Relaxed structures: Ca3Au8

In Ca3Au8, every Au atom was replaced by Cu, Ag or Cd. Each began in the structure of Ca3Au8, and the atoms and the lattice relaxed within its symmetry.

Ca3Au8 (Im-3m), unstable to distortion according to a learned potential, relaxed in PBEsol (VASP):
{"group": "Im-3m", "cell": {"a": 9.826}, "sites": [["Au", "8c", 0.25, 0.25, 0.25], ["Au", "24h", 0, 0.3366, 0.3366], ["Ca", "12e", 0, 0, 0.2903]]}

Ca3Cu8 (Im-3m), relaxed in PBEsol (VASP):
{"group": "Im-3m", "cell": {"a": 8.961}, "sites": [["Ca", "12e", 0, 0, 0.2834], ["Cu", "8c", 0.25, 0.25, 0.25], ["Cu", "24h", 0, 0.333, 0.333]]}

Ca3Ag8 (Im-3m), relaxed in r2SCAN (VASP):
{"group": "Im-3m", "cell": {"a": 9.916}, "sites": [["Ag", "8c", 0.25, 0.25, 0.25], ["Ag", "24h", 0, 0.3406, 0.3406], ["Ca", "12e", 0, 0, 0.2804]]}

Ca3Ag8 (Im-3m), relaxed in PBEsol (VASP):
{"group": "Im-3m", "cell": {"a": 9.79}, "sites": [["Ag", "8c", 0.25, 0.25, 0.25], ["Ag", "24h", 0, 0.3419, 0.3419], ["Ca", "12e", 0, 0, 0.2793]]}

Ca3Cd8 (Im-3m), relaxed in PBEsol (VASP):
{"group": "Im-3m", "cell": {"a": 10.258}, "sites": [["Ca", "12e", 0, 0, 0.2681], ["Cd", "8c", 0.25, 0.25, 0.25], ["Cd", "24h", 0, 0.3416, 0.3416]]}

Ca3Cd8 (Im-3m), held on the lattice of Ca3Au8, relaxed in r2SCAN (VASP):
{"group": "Im-3m", "cell": {"a": 9.953}, "sites": [["Ca", "12e", 0, 0, 0.2609], ["Cd", "8c", 0.25, 0.25, 0.25], ["Cd", "24h", 0, 0.3442, 0.3442]]}

Ca3Cd8 (Im-3m), held on the lattice of Ca3Au8, relaxed in PBEsol (VASP):
{"group": "Im-3m", "cell": {"a": 9.828}, "sites": [["Ca", "12e", 0, 0, 0.2595], ["Cd", "8c", 0.25, 0.25, 0.25], ["Cd", "24h", 0, 0.3455, 0.3455]]}
